Relaxed structures: AgCuZn2

In AgCuZn2, every Zn atom was replaced by Al, Ga or Au. Each began in the structure of AgCuZn2, and the atoms and the lattice relaxed within its symmetry.

AgCuZn2 (Pmm2), relaxed in PBEsol (our DFT code):
{"group": "Pmm2", "cell": {"a": 2.815, "b": 4.344, "c": 4.524}, "sites": [["Ag", "1b", 0, 0.5, 0.64], ["Cu", "1a", 0, 0, 0.0206], ["Zn", "1c", 0.5, 0, 0.5054], ["Zn", "1d", 0.5, 0.5, 0.1327]]}

AgCuZn2 (Pmm2), relaxed in BEEF-vdW (VASP):
{"group": "Pmm2", "cell": {"a": 2.845, "b": 4.455, "c": 4.811}, "sites": [["Ag", "1b", 0, 0.5, 0.6545], ["Cu", "1a", 0, 0, 0.0115], ["Zn", "1c", 0.5, 0, 0.4883], ["Zn", "1d", 0.5, 0.5, 0.1443]]}

AgCuZn2 (Pmm2), relaxed in r2SCAN+rVV10 (our DFT code):
{"group": "Pmm2", "cell": {"a": 2.834, "b": 4.343, "c": 4.507}, "sites": [["Ag", "1b", 0, 0.5, 0.6363], ["Cu", "1a", 0, 0, 0.0242], ["Zn", "1c", 0.5, 0, 0.5088], ["Zn", "1d", 0.5, 0.5, 0.1293]]}

AgCuAl2 (Pmm2), relaxed in r2SCAN (our DFT code):
{"group": "Pmm2", "cell": {"a": 2.799, "b": 4.469, "c": 4.703}, "sites": [["Ag", "1b", 0, 0.5, 0.6509], ["Al", "1c", 0.5, 0, 0.4991], ["Al", "1d", 0.5, 0.5, 0.1358], ["Cu", "1a", 0, 0, 0.0128]]}

AgCuAl2 (Pmm2), relaxed in PBEsol (our DFT code):
{"group": "Pmm2", "cell": {"a": 2.765, "b": 4.521, "c": 4.675}, "sites": [["Ag", "1b", 0, 0.5, 0.6499], ["Al", "1c", 0.5, 0, 0.5019], ["Al", "1d", 0.5, 0.5, 0.1358], ["Cu", "1a", 0, 0, 0.011]]}

AgCuAl2 (Pmm2), relaxed in BEEF-vdW (VASP):
{"group": "Pmm2", "cell": {"a": 2.796, "b": 4.63, "c": 4.784}, "sites": [["Ag", "1b", 0, 0.5, 0.6526], ["Al", "1c", 0.5, 0, 0.4948], ["Al", "1d", 0.5, 0.5, 0.1409], ["Cu", "1a", 0, 0, 0.0103]]}

AgCuAl2 (Pmm2), relaxed in r2SCAN+rVV10 (our DFT code):
{"group": "Pmm2", "cell": {"a": 2.799, "b": 4.442, "c": 4.688}, "sites": [["Ag", "1b", 0, 0.5, 0.6507], ["Al", "1c", 0.5, 0, 0.4998], ["Al", "1d", 0.5, 0.5, 0.1354], ["Cu", "1a", 0, 0, 0.0128]]}

AgCuGa2 (Pmm2), unstable to distortion according to a learned potential, relaxed in PBEsol (our DFT code):
{"group": "Pmm2", "cell": {"a": 2.774, "b": 4.669, "c": 4.649}, "sites": [["Ag", "1b", 0, 0.5, 0.6674], ["Cu", "1a", 0, 0, 0.9897], ["Ga", "1c", 0.5, 0, 0.4875], ["Ga", "1d", 0.5, 0.5, 0.154]]}

AgCuGa2 (Pmm2), unstable to distortion according to a learned potential, relaxed in BEEF-vdW (VASP):
{"group": "Pmm2", "cell": {"a": 2.879, "b": 4.789, "c": 4.804}, "sites": [["Ag", "1b", 0, 0.5, 0.6678], ["Cu", "1a", 0, 0, 0.9897], ["Ga", "1c", 0.5, 0, 0.4871], ["Ga", "1d", 0.5, 0.5, 0.1541]]}

AgCuGa2 (Pmm2), unstable to distortion according to a learned potential, relaxed in r2SCAN+rVV10 (our DFT code):
{"group": "Pmm2", "cell": {"a": 2.757, "b": 4.698, "c": 4.656}, "sites": [["Ag", "1b", 0, 0.5, 0.6703], ["Cu", "1a", 0, 0, 0.9874], ["Ga", "1c", 0.5, 0, 0.4834], ["Ga", "1d", 0.5, 0.5, 0.1576]]}

AgCuAu2 (Pmm2), relaxed in PBEsol (our DFT code):
{"group": "Pmm2", "cell": {"a": 2.798, "b": 4.614, "c": 4.84}, "sites": [["Ag", "1b", 0, 0.5, 0.6585], ["Au", "1c", 0.5, 0, 0.4951], ["Au", "1d", 0.5, 0.5, 0.1476], ["Cu", "1a", 0, 0, 0.9974]]}

AgCuAu2 (Pmm2), relaxed in BEEF-vdW (VASP):
{"group": "Pmm2", "cell": {"a": 2.926, "b": 4.736, "c": 4.963}, "sites": [["Ag", "1b", 0, 0.5, 0.6559], ["Au", "1c", 0.5, 0, 0.498], ["Au", "1d", 0.5, 0.5, 0.1445], ["Cu", "1a", 0, 0, 0.0002]]}

AgCuAu2 (Pmm2), relaxed in r2SCAN+rVV10 (our DFT code):
{"group": "Pmm2", "cell": {"a": 2.808, "b": 4.634, "c": 4.861}, "sites": [["Ag", "1b", 0, 0.5, 0.6577], ["Au", "1c", 0.5, 0, 0.4964], ["Au", "1d", 0.5, 0.5, 0.146], ["Cu", "1a", 0, 0, 0.9985]]}

AgCuAl2 (Pmm2), held on the lattice of AgCuZn2, relaxed in r2SCAN (our DFT code):
{"group": "Pmm2", "cell": {"a": 2.843, "b": 4.365, "c": 4.536}, "sites": [["Ag", "1b", 0, 0.5, 0.6457], ["Al", "1c", 0.5, 0, 0.5059], ["Al", "1d", 0.5, 0.5, 0.1311], ["Cu", "1a", 0, 0, 0.0159]]}

AgCuAl2 (Pmm2), held on the lattice of AgCuZn2, relaxed in PBEsol (our DFT code):
{"group": "Pmm2", "cell": {"a": 2.818, "b": 4.343, "c": 4.521}, "sites": [["Ag", "1b", 0, 0.5, 0.6456], ["Al", "1c", 0.5, 0, 0.5071], ["Al", "1d", 0.5, 0.5, 0.1307], ["Cu", "1a", 0, 0, 0.0152]]}

AgCuAl2 (Pmm2), held on the lattice of AgCuZn2, relaxed in BEEF-vdW (VASP):
{"group": "Pmm2", "cell": {"a": 2.902, "b": 4.479, "c": 4.678}, "sites": [["Ag", "1b", 0, 0.5, 0.6499], ["Al", "1c", 0.5, 0, 0.4995], ["Al", "1d", 0.5, 0.5, 0.1355], ["Cu", "1a", 0, 0, 0.0137]]}

AgCuAl2 (Pmm2), held on the lattice of AgCuZn2, relaxed in r2SCAN+rVV10 (our DFT code):
{"group": "Pmm2", "cell": {"a": 2.833, "b": 4.344, "c": 4.508}, "sites": [["Ag", "1b", 0, 0.5, 0.6449], ["Al", "1c", 0.5, 0, 0.5069], ["Al", "1d", 0.5, 0.5, 0.1307], ["Cu", "1a", 0, 0, 0.0161]]}
